Relaxed structures: BeCo

In BeCo, every Co atom was replaced by Ni or Pd. Each began in the structure of BeCo, and the atoms and the lattice relaxed within its symmetry.

BeCo (Pm-3m), spin-polarized, relaxed in PBEsol (GPAW):
{"group": "Pm-3m", "cell": {"a": 2.576}, "sites": [["Be", "1a", 0, 0, 0], ["Co", "1b", 0.5, 0.5, 0.5]]}

BeNi (Pm-3m), relaxed in PBEsol (GPAW):
{"group": "Pm-3m", "cell": {"a": 2.591}, "sites": [["Be", "1a", 0, 0, 0], ["Ni", "1b", 0.5, 0.5, 0.5]]}

BePd (Pm-3m), relaxed in PBEsol (GPAW):
{"group": "Pm-3m", "cell": {"a": 2.804}, "sites": [["Be", "1a", 0, 0, 0], ["Pd", "1b", 0.5, 0.5, 0.5]]}

BePd (Pm-3m), held on the lattice of BeCo, relaxed in PBEsol (GPAW):
{"group": "Pm-3m", "cell": {"a": 2.576}, "sites": [["Be", "1a", 0, 0, 0], ["Pd", "1b", 0.5, 0.5, 0.5]]}

BePd (Pm-3m), held on the lattice of BeCo, relaxed in PBE (VASP):
{"group": "Pm-3m", "cell": {"a": 2.591}, "sites": [["Be", "1a", 0, 0, 0], ["Pd", "1b", 0.5, 0.5, 0.5]]}
